Relaxed structures: TiMnO4

One point defect at a time was put into TiMnO4: O vacancy (next to 1 Mn and 2 Ti); Mn vacancy; H interstitial. The perfect cell has 36 atoms. Its lattice was held, and the atoms relaxed.

A neutral O vacancy (next to 1 Mn and 2 Ti) in TiMnO4 (Cccm), 36-atom cell, spin-polarized, relaxed in r2SCAN:
35
Lattice="-4.2356 2.6932 -5.6592 4.3908 2.6932 -5.5396 0.0776 -5.3864 -5.5994" pbc="T T T"
Mn 0.186 0.01 -15.387
O 0.36 -1.281 -13.985
O 0.017 1.239 -13.937
Mn 0.25 -0.07 -12.565
O 2.119 -0.05 -12.565
O -1.7 -0.058 -12.539
O -0.025 -1.286 -11.163
O 0.491 1.216 -11.181
O -0.091 4.135 -11.177
Ti -2.037 -1.436 -11.106
O -2.288 -2.773 -9.823
O 2.523 -2.537 -9.764
O -1.937 0 -9.828
Mn 0.064 0 -9.8
Ti -2.072 1.436 -8.552
O 0.452 -1.216 -8.407
O -0.063 1.286 -8.44
Ti 2.238 3.895 -8.42
Ti 2.316 -1.491 -8.085
O -1.775 0.058 -7.111
O 2.042 0.05 -6.979
Mn 0.174 0.07 -7.031
O -2.342 2.693 -7.033
O 2.471 2.693 -6.966
Ti -2.028 -1.202 -5.912
O -0.098 -1.239 -5.666
O 0.268 -4.121 -5.585
O 0.244 1.281 -5.608
Ti 2.197 1.491 -5.52
O -1.868 -0.157 -4.229
Mn 0.031 -0.01 -4.211
O 1.948 0.08 -4.183
O 0.229 -1.266 -2.809
O -0.206 1.252 -2.829
Mn 0.021 0 -1.4

A neutral O vacancy (next to 1 Mn and 2 Ti) in TiMnO4 (Cccm), 36-atom cell, spin-polarized, relaxed in PBEsol:
35
Lattice="-4.208 2.6901 -5.6404 4.3627 2.6901 -5.5216 0.0773 -5.3801 -5.581" pbc="T T T"
Mn 0.185 0.011 -15.333
O 0.346 -1.284 -13.946
O 0.027 1.245 -13.902
O -1.694 -0.059 -12.494
Mn 0.246 -0.063 -12.529
O 2.115 -0.053 -12.536
Ti -2.011 -1.438 -11.067
O -0.018 -1.286 -11.127
O 0.484 1.212 -11.134
O -0.079 4.132 -11.144
O -2.266 -2.767 -9.784
O -1.926 0 -9.795
Mn 0.052 0 -9.768
O 2.502 -2.539 -9.726
Ti -2.046 1.438 -8.526
O 0.446 -1.212 -8.39
O -0.055 1.286 -8.412
Ti 2.213 3.88 -8.399
Ti 2.304 -1.472 -8.048
O -1.769 0.059 -7.091
Mn 0.169 0.063 -7.002
O -2.323 2.69 -7.01
O 2.038 0.053 -6.944
O 2.448 2.69 -6.944
Ti -2.012 -1.218 -5.903
O 0.257 -4.117 -5.571
O -0.087 -1.245 -5.636
O 0.23 1.284 -5.583
Ti 2.173 1.501 -5.496
O -1.86 -0.151 -4.22
Mn 0.031 -0.011 -4.201
O 1.943 0.077 -4.175
O 0.218 -1.264 -2.795
O -0.195 1.249 -2.815
Mn 0.021 0 -1.395

A neutral Mn vacancy in TiMnO4 (Cccm), 36-atom cell, spin-polarized, relaxed in r2SCAN:
35
Lattice="-4.2356 2.6932 -5.6592 4.3908 2.6932 -5.5396 0.0776 -5.3864 -5.5994" pbc="T T T"
Mn 0.198 -0.029 -15.375
O 0.391 -1.225 -13.964
O -0.03 1.211 -14.004
Ti 2.346 -1.292 -13.838
O -1.689 0.02 -12.577
O 2.085 0.011 -12.529
Mn 0.089 0.042 -12.436
O -0.055 -1.317 -11.421
O 0.356 1.341 -11.421
O -0.028 4.123 -11.215
Ti -1.973 -1.347 -11.048
Ti 2.307 1.299 -11.005
O -2.264 -2.711 -9.791
O 2.547 -2.722 -9.766
O -1.94 0 -9.828
O 2.19 0 -9.771
Ti -2.007 1.347 -8.608
Ti 2.273 -1.299 -8.533
O 0.311 -1.341 -8.172
O -0.1 1.317 -8.183
Mn 0.016 -0.042 -7.164
O -1.765 -0.02 -7.073
O 2.009 -0.011 -7.016
O -2.334 2.693 -7.033
O 2.52 2.693 -6.966
Ti 2.234 1.292 -5.7
O 0.29 -4.157 -5.583
O -0.146 -1.211 -5.6
O 0.275 1.225 -5.629
O -1.844 0.029 -4.225
Mn 0.043 0.029 -4.223
O 1.973 0.018 -4.214
O 0.251 -1.229 -2.81
O -0.144 1.264 -2.789
Mn 0.099 0 -1.399

A neutral Mn vacancy in TiMnO4 (Cccm), 36-atom cell, spin-polarized, relaxed in PBEsol:
35
Lattice="-4.208 2.6901 -5.6404 4.3627 2.6901 -5.5216 0.0773 -5.3801 -5.581" pbc="T T T"
Mn 0.196 -0.013 -15.342
O -0.002 1.207 -13.959
O 0.368 -1.228 -13.947
Ti 2.277 -1.335 -13.828
O -1.675 0.024 -12.541
O 2.071 -0.006 -12.498
Mn 0.103 0.045 -12.388
O -0.044 -1.326 -11.39
O 0.358 1.341 -11.377
O -0.03 4.144 -11.196
Ti -1.945 -1.316 -11.029
Ti 2.319 1.273 -11.005
O -2.25 -2.713 -9.782
O -1.936 0 -9.795
O 2.526 -2.702 -9.742
O 2.205 0 -9.738
Ti -1.979 1.316 -8.563
Ti 2.284 -1.273 -8.468
O 0.313 -1.341 -8.151
O -0.089 1.326 -8.149
Mn 0.031 -0.045 -7.147
O -1.751 -0.024 -7.044
O 1.995 0.006 -6.983
O -2.34 2.69 -7.01
O 2.485 2.69 -6.943
O 0.281 -4.14 -5.576
O -0.118 -1.207 -5.579
O 0.252 1.228 -5.581
Ti 2.164 1.335 -5.648
O -1.837 0.012 -4.203
Mn 0.041 0.013 -4.192
O 1.959 0.023 -4.177
O 0.242 -1.24 -2.79
O -0.147 1.236 -2.761
Mn 0.116 0 -1.394

A neutral H interstitial in TiMnO4 (Cccm), 36-atom cell, spin-polarized, relaxed in r2SCAN:
37
Lattice="-4.2356 2.6932 -5.6592 4.3908 2.6932 -5.5396 0.0776 -5.3864 -5.5994" pbc="T T T"
Mn 0.21 0 -15.398
O -0.012 1.277 -14.104
O 0.367 -1.254 -13.993
O -1.726 0.052 -12.655
Mn 0.178 0.087 -12.674
O 2.079 -0.036 -12.601
H 0.438 2.693 -12.595
O 0.465 1.697 -11.71
Ti -2.027 -1.276 -11.198
O -0.055 -1.124 -11.247
O -0.054 4.109 -11.099
O -2.276 -2.693 -9.832
O 2.522 -2.693 -9.766
O -1.795 0.032 -9.823
Mn 0.076 0.019 -9.781
O 1.962 0.05 -9.836
O 0.316 -1.279 -8.374
Ti 2.24 -1.345 -8.395
O -0.061 1.281 -8.382
Ti 2.248 3.969 -8.401
Ti -2.002 1.411 -8.344
O -3.902 0.996 -7.939
O -1.682 0 -7.024
Mn 0.146 0 -6.999
O 2.043 0 -6.972
O -2.312 2.73 -7.004
O 2.509 2.641 -6.936
Ti -2.038 -1.411 -5.713
O 0.25 -4.132 -5.601
O -0.099 -1.281 -5.621
O 0.278 1.279 -5.619
Ti 2.2 1.345 -5.545
O -1.872 -0.032 -4.229
Mn -0.001 -0.019 -4.219
O 1.882 -0.05 -4.112
O -0.172 1.124 -2.758
Mn 0.021 -0.087 -1.324

A neutral H interstitial in TiMnO4 (Cccm), 36-atom cell, spin-polarized, relaxed in PBEsol:
37
Lattice="-4.208 2.6901 -5.6404 4.3627 2.6901 -5.5216 0.0773 -5.3801 -5.581" pbc="T T T"
Mn 0.211 0 -15.348
O -0.003 1.282 -14.057
O 0.358 -1.251 -13.942
O -1.719 0.049 -12.609
O 2.075 -0.035 -12.555
Mn 0.18 0.09 -12.625
H 0.43 2.69 -12.554
O 0.458 1.705 -11.675
Ti -2.016 -1.286 -11.169
O -0.043 -1.127 -11.21
O -0.044 4.098 -11.063
O -2.249 -2.69 -9.8
O -1.787 0.03 -9.792
O 1.953 0.044 -9.794
O 2.504 -2.69 -9.734
Mn 0.074 -0.004 -9.739
Ti 2.233 -1.342 -8.363
O -0.055 1.271 -8.361
Ti 2.231 3.976 -8.365
O 0.301 -1.281 -8.348
Ti -1.999 1.401 -8.333
O -3.88 0.985 -7.909
O -1.677 0 -7.001
Mn 0.143 0 -6.976
O -2.288 2.725 -6.985
O 2.039 0 -6.949
O 2.488 2.641 -6.918
Ti -2.036 -1.401 -5.678
O 0.242 -4.129 -5.587
O -0.093 -1.271 -5.596
O 0.263 1.281 -5.599
Ti 2.193 1.342 -5.531
O -1.865 -0.03 -4.214
Mn -0.003 0.004 -4.215
O 1.874 -0.044 -4.108
O -0.16 1.127 -2.748
Mn 0.024 -0.09 -1.327
